Sn6Se2TeS3 (C2)

This crystal was derived from Pb3SeTe2 (Immm) by replacing Pb by Sn, then replacing 75% of the Te by S in an ordered pattern.

We optimised the atoms and lattice with plane-wave r2SCAN, keeping the symmetry. For comparison we relaxed it with PBEsol and the machine-learned potential PET-MAD-S 1.6.

Computing times, on virtual CPUs of a shared AMD EPYC server
Method | k-points | One run
r2SCAN | 4×4×4 | 1.9 min on 1 CPU
PBEsol | 4×4×4 | 72 s on 1 CPU
r2SCAN+SOC | 4×4×4 | 96 s on 4 CPUs
HSE06 | 2×2×2 | 65 s on 1 CPU
PET-MAD-S 1.6 | n/a | under 1 s on 1 CPU
One run is the wall time to compute the 12-atom cell from scratch, at fixed geometry with those k-points, plus any analysis of its bands, orbitals and charges, which differs between methods. Semilocal runs correct the energies, forces and stresses of HSE06 for a coarse k-mesh, and a single run's time leaves them out.

The formation energy's elemental references include the S8 molecule.

The crystal is monoclinic, C2 (No. 5), with a = 7.282 Å, b = 13.247 Å, c = 7.306 Å, β = 110.6°. Its sites are Se 2a (0, 0.7671, 0), 2b (0, 0.2584, 1/2); S 2a (0, 0.4373, 0), 2a (0, 0.0847, 0), 2b (0, 0.6021, 1/2); Te 2b (0, 0.9211, 1/2); Sn 4c (0.246, 0.2289, 0.255), 4c (0.242, 0.5764, 0.231), 4c (0.261, 0.9093, 0.239). Sn has 3 S at 2.67 to 3.46, 2 Se at 2.80 to 3.26 and 1 Te at 3.00 to 3.28 Å.

The polar vibrations of monochalcogenides of Ge, Sn or Pb are sensitive to the pseudopotential, the basis and, with a narrow gap or none, the k-mesh. Under one functional, two programs can differ on them by tens of cm⁻¹, and even on whether the cell is stable, so a difference between methods needn't come from the functional. At 0 K, r2SCAN finds it unstable, with imaginary vibration at the zone centre (down to 87i cm⁻¹).

Property | Method and value
Formation energy (eV/atom) | r2SCAN gives −0.374, PBEsol gives −0.416, PET-MAD-S 1.6 gives −0.385
Volume per atom (Å³) | r2SCAN gives 27.48, PBEsol gives 25.70, PET-MAD-S 1.6 gives 27.62

It has no band gap in r2SCAN. It has none in HSE06 either.